Relaxed structures: Ca3SnSe4

One point defect at a time was put into Ca3SnSe4: Ca interstitial; O interstitial. The perfect cell has 32 atoms. Its lattice was held, and the atoms relaxed.

Ca3SnSe4 (Cmmm), relaxed in PBEsol (VASP):
{"group": "Cmmm", "cell": {"a": 8.387, "b": 11.84, "c": 4.174}, "sites": [["Ca", "2a", 0, 0, 0], ["Ca", "4f", 0.25, 0.25, 0.5], ["Se", "4h", 0.2453, 0, 0.5], ["Se", "4i", 0, 0.248, 0], ["Sn", "2b", 0, 0.5, 0]]}

A neutral Ca interstitial in Ca3SnSe4 (Cmmm), 32-atom cell, relaxed in r2SCAN (VASP):
33
Lattice="-8.4786 0 0 4.2393 -5.9867 8.4464 4.2393 5.9867 8.4464" pbc="T T T"
Sn -4.239 0.659 1.142
Se -6.726 -0.083 2.249
Se -1.753 -0.083 2.249
Sn -4.239 0.259 4.032
Se -4.239 -2.951 4.18
Ca 0 0 4.445
Se 0 3.002 4.41
Ca -2.175 -3.019 6.335
Ca 2.175 -3.019 6.335
Se -2.095 -0.06 6.427
Se 2.095 -0.06 6.427
Ca -2.263 2.844 6.355
Ca 2.263 2.844 6.355
Se 0 -2.805 8.395
Sn -4.239 -0.073 8.363
Se 0 2.873 8.446
Ca -4.239 5.959 8.431
Se 4.239 -3.031 8.515
Ca 0 0.024 8.464
Se 4.239 2.965 8.484
Ca -2.133 -3.016 10.646
Ca 2.133 -3.016 10.646
Se -2.128 0.008 10.558
Se 2.129 0.008 10.558
Ca -2.118 3.03 10.569
Ca 2.118 3.03 10.569
Sn 4.239 0.157 12.395
Ca 0 0.098 12.551
Se 0 -2.848 12.725
Se 4.239 2.968 12.695
Se 1.824 0.032 14.67
Se 6.655 0.032 14.67
Ca 4.239 -0.742 15.442

A neutral Ca interstitial in Ca3SnSe4 (Cmmm), 32-atom cell, relaxed in PBEsol (VASP):
33
Lattice="-8.3872 0 0 4.1936 -5.92 8.3489 4.1936 5.92 8.3489" pbc="T T T"
Sn -4.194 0.672 1.188
Se -6.655 -0.084 2.234
Se -1.732 -0.084 2.234
Se -4.194 -2.902 4.136
Sn -4.194 0.17 4.118
Se 0 -2.971 4.198
Se 0 2.991 4.345
Ca 0 0.012 4.401
Ca -2.141 -2.99 6.262
Ca 2.141 -2.99 6.262
Se -2.099 -0.056 6.329
Se 2.099 -0.056 6.329
Ca -2.234 2.833 6.265
Ca 2.234 2.833 6.265
Se 0 -2.763 8.256
Sn -4.194 -0.063 8.313
Se 0 2.836 8.339
Ca -4.194 5.896 8.326
Se 4.194 -3.003 8.41
Ca 0 0.023 8.35
Se 4.194 2.933 8.381
Se -2.099 0.005 10.412
Se 2.099 0.005 10.412
Ca -2.1 2.996 10.44
Ca 2.1 2.996 10.44
Ca -2.094 -2.988 10.515
Ca 2.094 -2.988 10.515
Sn 4.194 0.129 12.288
Ca 0 0.086 12.372
Se 0 -2.824 12.575
Se 1.807 0.023 14.464
Se 6.58 0.023 14.464
Ca 4.194 -0.697 15.327

A neutral O interstitial in Ca3SnSe4 (Cmmm), 32-atom cell, relaxed in r2SCAN (VASP):
33
Lattice="-8.4786 0 0 4.2393 -5.9867 8.4464 4.2393 5.9867 8.4464" pbc="T T T"
Se -2.125 -0.061 2.112
Se -6.422 0.046 2.112
Sn -4.254 -0.057 4.233
Ca -0.05 -0.054 4.21
Se 0.002 2.927 4.231
Se -4.207 2.854 4.285
Ca -2.137 -3.082 6.306
Ca 2.116 -3.098 6.284
Se 1.976 -0.096 6.306
Se -2.084 -0.101 6.352
Ca -2.123 2.889 6.386
Ca 2.103 2.904 6.363
Sn 4.089 -0.103 8.289
Se -4.237 -3.06 8.438
Se 0.033 -3.132 8.384
Sn -0.015 5.93 8.437
Se -0.01 2.836 8.475
Se 4.225 2.97 8.468
Ca 4.189 5.933 8.46
Ca -0.057 -0.146 8.56
Ca 2.127 -3.065 10.558
Ca -2.048 -2.956 10.558
O -1.013 -0.866 10.558
Se 2.152 -0.081 10.558
Se -2.503 0.226 10.558
Ca 2.115 2.907 10.558
Ca -2.102 3.131 10.558
Ca -0.057 -0.146 12.556
Se -0.01 2.836 12.641
Se 4.225 2.97 12.648
Sn 4.089 -0.103 12.827
Se 1.976 -0.096 14.81
Se 6.395 -0.101 14.764

A neutral O interstitial in Ca3SnSe4 (Cmmm), 32-atom cell, relaxed in PBEsol (VASP):
33
Lattice="-8.3872 0 0 4.1936 -5.92 8.3489 4.1936 5.92 8.3489" pbc="T T T"
Se -2.111 -0.068 2.087
Se -6.351 0.054 2.087
Sn -4.215 -0.074 4.189
Ca -0.055 -0.055 4.152
Se -4.16 2.826 4.237
Se 0.003 2.891 4.179
Ca -2.109 -3.051 6.241
Ca 2.095 -3.063 6.219
Se 1.946 -0.096 6.223
Se -2.06 -0.101 6.277
Ca -2.098 2.857 6.304
Ca 2.084 2.869 6.282
Sn 4.046 -0.097 8.184
Se 0.033 -3.094 8.287
Se -4.191 -3.029 8.344
Sn -0.021 5.846 8.334
Se -0.005 2.812 8.374
Se 4.186 2.926 8.372
Ca 4.138 5.865 8.371
Ca -0.058 -0.142 8.463
Ca 2.1 -3.032 10.436
Ca -2.028 -2.914 10.436
O -0.992 -0.856 10.436
Se 2.136 -0.076 10.436
Se -2.491 0.244 10.436
Ca 2.098 2.873 10.436
Ca -2.073 3.107 10.436
Ca -0.058 -0.142 12.41
Se -0.005 2.812 12.498
Se 4.186 2.926 12.501
Sn 4.046 -0.097 12.688
Se 1.946 -0.096 14.649
Se 6.327 -0.101 14.595
